Relaxed structures: GeSi2O6

In GeSi2O6, every Ge atom was replaced by Ti or Zr. Each began in the structure of GeSi2O6, and the atoms and the lattice relaxed within its symmetry.

GeSi2O6 (C222), unstable to distortion according to a learned potential, relaxed in LDA (Quantum ESPRESSO):
{"group": "C222", "cell": {"a": 5.082, "b": 8.944, "c": 5.618}, "sites": [["Ge", "2c", 0, 0.5, 0.5], ["O", "4g", 0, 0.2178, 0], ["O", "8l", 0.2078, 0.3953, 0.3265], ["Si", "4k", 0.25, 0.25, 0.1641]]}

TiSi2O6 (C222), relaxed in LDA (Quantum ESPRESSO):
{"group": "C222", "cell": {"a": 5.094, "b": 9.328, "c": 5.769}, "sites": [["O", "4g", 0, 0.2179, 0], ["O", "8l", 0.1984, 0.388, 0.3206], ["Si", "4k", 0.25, 0.25, 0.1595], ["Ti", "2c", 0, 0.5, 0.5]]}

ZrSi2O6 (C222), unstable to distortion according to a learned potential, relaxed in LDA (Quantum ESPRESSO):
{"group": "C222", "cell": {"a": 5.126, "b": 9.821, "c": 5.954}, "sites": [["O", "4g", 0, 0.2248, 0], ["O", "8l", 0.2077, 0.3821, 0.311], ["Si", "4k", 0.25, 0.25, 0.1558], ["Zr", "2c", 0, 0.5, 0.5]]}

ZrSi2O6 (C222), held on the lattice of GeSi2O6, relaxed in LDA (Quantum ESPRESSO):
{"group": "C222", "cell": {"a": 5.083, "b": 8.944, "c": 5.618}, "sites": [["O", "4g", 0, 0.2673, 0], ["O", "8l", 0.2348, 0.105, 0.3229], ["Si", "4k", 0.25, 0.25, 0.1625], ["Zr", "2c", 0, 0.5, 0.5]]}
